Relaxed structures: MoS2

A uniaxial stress strained MoS2 along [11-20]. Positive strain is tensile. The atoms and the rest of the lattice relaxed, so that the only stress is the imposed one.

MoS2 (R3m), relaxed in rev-vdW-DF2 (Quantum ESPRESSO):
{"group": "R3m", "cell": {"a": 3.171, "c": 18.444}, "sites": [["Mo", "3a", 0, 0, 0], ["S", "3a", 0, 0, 0.2484], ["S", "3a", 0, 0, 0.4183]]}

MoS2 (R3m), relaxed in LDA (VASP):
{"group": "R3m", "cell": {"a": 3.129, "c": 17.966}, "sites": [["Mo", "3a", 0, 0, 0], ["S", "3a", 0, 0, 0.5801], ["S", "3a", 0, 0, 0.7531]]}

MoS2 (R3m), -1.5% uniaxial strain along [11-20], relaxed in rev-vdW-DF2 (Quantum ESPRESSO):
{"group": "Cm", "cell": {"a": 5.513, "b": 3.124, "c": 6.431, "beta": 106.38}, "sites": [["Mo", "2a", 0.4993, 0.5, 0], ["S", "2a", 0.0831, 0.5, 0.7449], ["S", "2a", 0.2509, 0.5, 0.2549]]}

MoS2 (R3m), -1.5% uniaxial strain along [11-20], relaxed in LDA (VASP):
{"group": "Cm", "cell": {"a": 5.439, "b": 3.082, "c": 6.271, "beta": 106.55}, "sites": [["Mo", "2a", 0.4993, 0.5, 0], ["S", "2a", 0.0817, 0.5, 0.7403], ["S", "2a", 0.2523, 0.5, 0.2595]]}

MoS2 (R3m), -1.5% uniaxial strain along [11-20], relaxed in BEEF-vdW (VASP):
{"group": "Cm", "cell": {"a": 5.55, "b": 3.145, "c": 6.88, "beta": 105.33}, "sites": [["Mo", "2a", 0.4993, 0.5, 0], ["S", "2a", 0.0894, 0.5, 0.7632], ["S", "2a", 0.2446, 0.5, 0.2367]]}

MoS2 (R3m), -1.5% uniaxial strain along [11-20], relaxed in r2SCAN+D3(BJ) (VASP):
{"group": "Cm", "cell": {"a": 5.514, "b": 3.124, "c": 6.414, "beta": 106.43}, "sites": [["Mo", "2a", 0.4993, 0.5, 0], ["S", "2a", 0.0837, 0.5, 0.7467], ["S", "2a", 0.2503, 0.5, 0.2532]]}

MoS2 (R3m), +1.5% uniaxial strain along [11-20], relaxed in rev-vdW-DF2 (Quantum ESPRESSO):
{"group": "Cm", "cell": {"a": 5.472, "b": 3.219, "c": 6.401, "beta": 106.84}, "sites": [["Mo", "2a", 0.0008, 0, 0], ["S", "2a", 0.0799, 0.5, 0.7451], ["S", "2a", 0.2526, 0.5, 0.2547]]}

MoS2 (R3m), +1.5% uniaxial strain along [11-20], relaxed in LDA (VASP):
{"group": "Cm", "cell": {"a": 5.4, "b": 3.176, "c": 6.238, "beta": 107.01}, "sites": [["Mo", "2a", 0.0008, 0, 0], ["S", "2a", 0.0786, 0.5, 0.7405], ["S", "2a", 0.2539, 0.5, 0.2594]]}

MoS2 (R3m), +1.5% uniaxial strain along [11-20], relaxed in BEEF-vdW (VASP):
{"group": "Cm", "cell": {"a": 5.509, "b": 3.241, "c": 6.855, "beta": 105.81}, "sites": [["Mo", "2a", 0.0007, 0, 0], ["S", "2a", 0.0862, 0.5, 0.7636], ["S", "2a", 0.2464, 0.5, 0.2363]]}

MoS2 (R3m), +1.5% uniaxial strain along [11-20], relaxed in r2SCAN+D3(BJ) (VASP):
{"group": "Cm", "cell": {"a": 5.471, "b": 3.219, "c": 6.39, "beta": 106.87}, "sites": [["Mo", "2a", 0.0007, 0, 0], ["S", "2a", 0.0806, 0.5, 0.747], ["S", "2a", 0.252, 0.5, 0.2529]]}

MoS2 (R3m), +3% uniaxial strain along [11-20], relaxed in rev-vdW-DF2 (Quantum ESPRESSO):
{"group": "Cm", "cell": {"a": 5.45, "b": 3.266, "c": 6.388, "beta": 107.11}, "sites": [["Mo", "2a", 0.0015, 0, 0], ["S", "2a", 0.078, 0.5, 0.7452], ["S", "2a", 0.2537, 0.5, 0.2547]]}

MoS2 (R3m), +3% uniaxial strain along [11-20], relaxed in LDA (VASP):
{"group": "Cm", "cell": {"a": 5.379, "b": 3.223, "c": 6.221, "beta": 107.25}, "sites": [["Mo", "2a", 0.0016, 0, 0], ["S", "2a", 0.0769, 0.5, 0.7405], ["S", "2a", 0.2548, 0.5, 0.2594]]}

MoS2 (R3m), +3% uniaxial strain along [11-20], relaxed in BEEF-vdW (VASP):
{"group": "Cm", "cell": {"a": 5.487, "b": 3.289, "c": 6.846, "beta": 106.11}, "sites": [["Mo", "2a", 0.0014, 0, 0], ["S", "2a", 0.0842, 0.5, 0.7638], ["S", "2a", 0.2477, 0.5, 0.2361]]}

MoS2 (R3m), +3% uniaxial strain along [11-20], relaxed in r2SCAN+D3(BJ) (VASP):
{"group": "Cm", "cell": {"a": 5.449, "b": 3.267, "c": 6.378, "beta": 107.11}, "sites": [["Mo", "2a", 0.0014, 0, 0], ["S", "2a", 0.0789, 0.5, 0.7471], ["S", "2a", 0.253, 0.5, 0.2527]]}

MoS2 (R3m), +3% uniaxial strain along [11-20], other dimensions held, relaxed in rev-vdW-DF2 (Quantum ESPRESSO):
{"group": "Cm", "cell": {"a": 5.493, "b": 3.266, "c": 6.415, "beta": 106.58}, "sites": [["Mo", "2a", 0.4988, 0.5, 0], ["S", "2a", 0.2497, 0, 0.7475], ["S", "2a", 0.4182, 0, 0.2526]]}

MoS2 (R3m), +3% uniaxial strain along [11-20], other dimensions held, relaxed in LDA (VASP):
{"group": "Cm", "cell": {"a": 5.42, "b": 3.223, "c": 6.256, "beta": 106.79}, "sites": [["Mo", "2a", 0.4987, 0.5, 0], ["S", "2a", 0.2482, 0, 0.7432], ["S", "2a", 0.4197, 0, 0.257]]}

MoS2 (R3m), +3% uniaxial strain along [11-20], other dimensions held, relaxed in BEEF-vdW (VASP):
{"group": "Cm", "cell": {"a": 5.53, "b": 3.289, "c": 6.867, "beta": 105.57}, "sites": [["Mo", "2a", 0.4989, 0.5, 0], ["S", "2a", 0.2557, 0, 0.7657], ["S", "2a", 0.412, 0, 0.2344]]}

MoS2 (R3m), +3% uniaxial strain along [11-20], other dimensions held, relaxed in r2SCAN+D3(BJ) (VASP):
{"group": "Cm", "cell": {"a": 5.493, "b": 3.267, "c": 6.401, "beta": 106.62}, "sites": [["Mo", "2a", 0.4989, 0.5, 0], ["S", "2a", 0.2502, 0, 0.7493], ["S", "2a", 0.4176, 0, 0.2508]]}
